Relaxed structures: TiCr2

In TiCr2, one Ti atom in 8 was replaced by Mn or Hf. All runs used one cell of 24 atoms, in which the atoms and the lattice relaxed.

TiCr2 (Fd-3m), relaxed in SOGGA (VASP):
{"group": "Fd-3m", "origin": 2, "cell": {"a": 6.765}, "sites": [["Cr", "16d", 0, 0, 0.5], ["Ti", "8a", 0.125, 0.125, 0.125]]}

TiCr2 (Fd-3m), relaxed in LDA (VASP):
{"group": "Fd-3m", "origin": 2, "cell": {"a": 6.705}, "sites": [["Cr", "16d", 0, 0, 0.5], ["Ti", "8a", 0.125, 0.125, 0.125]]}

Mn substituting for Ti in TiCr2 (Fd-3m), 1 in 8, spin-polarized, relaxed in r2SCAN (our DFT code):
{"group": "P-43m", "cell": {"a": 6.806}, "sites": [["Cr", "4e", 0.374, 0.374, 0.626], ["Cr", "12i", 0.1247, 0.1247, 0.6252], ["Mn", "1a", 0, 0, 0], ["Ti", "3c", 0, 0.5, 0.5], ["Ti", "4e", 0.2494, 0.2494, 0.2494]]}

Mn substituting for Ti in TiCr2 (Fd-3m), 1 in 8, spin-polarized, relaxed in PBEsol (our DFT code):
{"group": "P-43m", "cell": {"a": 6.749}, "sites": [["Cr", "4e", 0.3739, 0.3739, 0.6261], ["Cr", "12i", 0.1239, 0.1239, 0.6264], ["Mn", "1a", 0, 0, 0], ["Ti", "3c", 0, 0.5, 0.5], ["Ti", "4e", 0.249, 0.249, 0.249]]}

Mn substituting for Ti in TiCr2 (Fd-3m), 1 in 8, spin-polarized, relaxed in SOGGA (VASP):
{"group": "P-43m", "cell": {"a": 6.734}, "sites": [["Cr", "4e", 0.3739, 0.3739, 0.6261], ["Cr", "12i", 0.1239, 0.1239, 0.6264], ["Mn", "1a", 0, 0, 0], ["Ti", "3c", 0, 0.5, 0.5], ["Ti", "4e", 0.249, 0.249, 0.249]]}

Mn substituting for Ti in TiCr2 (Fd-3m), 1 in 8, spin-polarized, relaxed in LDA (VASP) (doubtful):
{"group": "P-43m", "cell": {"a": 6.669}, "sites": [["Cr", "4e", 0.3736, 0.3736, 0.6264], ["Cr", "12i", 0.1234, 0.1234, 0.6273], ["Mn", "1a", 0, 0, 0], ["Ti", "3c", 0, 0.5, 0.5], ["Ti", "4e", 0.2492, 0.2492, 0.2492]]}

Mn substituting for Ti in TiCr2 (Fd-3m), 1 in 8, spin-polarized, relaxed in HSE06 (our DFT code) (doubtful):
{"group": "P-43m", "cell": {"a": 6.775}, "sites": [["Cr", "4e", 0.3732, 0.3732, 0.6268], ["Cr", "12i", 0.125, 0.125, 0.6242], ["Mn", "1a", 0, 0, 0], ["Ti", "3c", 0, 0.5, 0.5], ["Ti", "4e", 0.2501, 0.2501, 0.2501]]}

Hf substituting for Ti in TiCr2 (Fd-3m), 1 in 8, relaxed in r2SCAN (our DFT code):
{"group": "P-43m", "cell": {"a": 6.854}, "sites": [["Cr", "4e", 0.3756, 0.3756, 0.6244], ["Cr", "12i", 0.1264, 0.1264, 0.6227], ["Hf", "1a", 0, 0, 0], ["Ti", "3c", 0, 0.5, 0.5], ["Ti", "4e", 0.2517, 0.2517, 0.2517]]}

Hf substituting for Ti in TiCr2 (Fd-3m), 1 in 8, relaxed in PBEsol (our DFT code):
{"group": "P-43m", "cell": {"a": 6.809}, "sites": [["Cr", "4e", 0.3756, 0.3756, 0.6244], ["Cr", "12i", 0.1264, 0.1264, 0.6226], ["Hf", "1a", 0, 0, 0], ["Ti", "3c", 0, 0.5, 0.5], ["Ti", "4e", 0.2518, 0.2518, 0.2518]]}

Hf substituting for Ti in TiCr2 (Fd-3m), 1 in 8, relaxed in SOGGA (VASP):
{"group": "P-43m", "cell": {"a": 6.795}, "sites": [["Cr", "4e", 0.3756, 0.3756, 0.6244], ["Cr", "12i", 0.1264, 0.1264, 0.6227], ["Hf", "1a", 0, 0, 0], ["Ti", "3c", 0, 0.5, 0.5], ["Ti", "4e", 0.2517, 0.2517, 0.2517]]}

Hf substituting for Ti in TiCr2 (Fd-3m), 1 in 8, relaxed in LDA (VASP):
{"group": "P-43m", "cell": {"a": 6.735}, "sites": [["Cr", "4e", 0.3756, 0.3756, 0.6244], ["Cr", "12i", 0.1265, 0.1265, 0.6224], ["Hf", "1a", 0, 0, 0], ["Ti", "3c", 0, 0.5, 0.5], ["Ti", "4e", 0.2517, 0.2517, 0.2517]]}

Hf substituting for Ti in TiCr2 (Fd-3m), 1 in 8, relaxed in HSE06 (our DFT code):
{"group": "P-43m", "cell": {"a": 6.811}, "sites": [["Cr", "4e", 0.3757, 0.3757, 0.6243], ["Cr", "12i", 0.1266, 0.1266, 0.6225], ["Hf", "1a", 0, 0, 0], ["Ti", "3c", 0, 0.5, 0.5], ["Ti", "4e", 0.2518, 0.2518, 0.2518]]}

Hf substituting for Ti in TiCr2 (Fd-3m), 1 in 8, relaxed in HISS (our DFT code):
{"group": "P-43m", "cell": {"a": 6.784}, "sites": [["Cr", "4e", 0.3759, 0.3759, 0.6241], ["Cr", "12i", 0.1267, 0.1267, 0.6225], ["Hf", "1a", 0, 0, 0], ["Ti", "3c", 0, 0.5, 0.5], ["Ti", "4e", 0.2518, 0.2518, 0.2518]]}
